Relaxed structures: Sc2Ge2S5

Sheets with different numbers of (0001) layers were taken from layered Sc2Ge2S5, stacked as in the bulk. Indices refer to the conventional cell of the ordered crystal (P-3m1). Each sheet stands free in vacuum, and its atoms and in-plane lattice relaxed.

Sc2Ge2S5 (P-3m1), relaxed in r2SCAN+rVV10 (VASP):
{"group": "P-3m1", "cell": {"a": 3.76, "c": 15.149}, "sites": [["Ge", "2d", "1/3", "2/3", 0.8972], ["S", "1a", 0, 0, 0], ["S", "2d", "1/3", "2/3", 0.2078], ["S", "2d", "1/3", "2/3", 0.601], ["Sc", "2c", 0, 0, 0.3202]]}

A sheet of Sc2Ge2S5 (P-3m1), 1 layer, relaxed in r2SCAN+rVV10 (VASP):
9
Lattice="3.76 0 0 -1.88 3.2562 0 0 0 25.1557" pbc="T T F"
S 1.88 1.085 6.531
Sc 0 0 7.723
S 0 2.171 9.43
Ge 1.88 1.085 11.022
S 0 0 12.578
Ge 0 2.171 14.134
S 1.88 1.085 15.726
Sc 0 0 17.432
S 0 2.171 18.625

A sheet of Sc2Ge2S5 (P-3m1), 2 layers, relaxed in r2SCAN+rVV10 (VASP):
18
Lattice="3.7588 0 0 -1.8794 3.2552 0 0 0 40.3338" pbc="T T F"
S 1.879 1.085 6.529
Sc 0 0 7.722
S 0 2.17 9.429
Ge 1.879 1.085 11.022
S 0 0 12.581
Ge 0 2.17 14.139
S 1.879 1.085 15.73
Sc 0 0 17.434
S 0 2.17 18.629
S 1.879 1.085 21.705
Sc 0 0 22.899
S 0 2.17 24.603
Ge 1.879 1.085 26.195
S 0 0 27.753
Ge 0 2.17 29.312
S 1.879 1.085 30.904
Sc 0 0 32.612
S 0 2.17 33.805
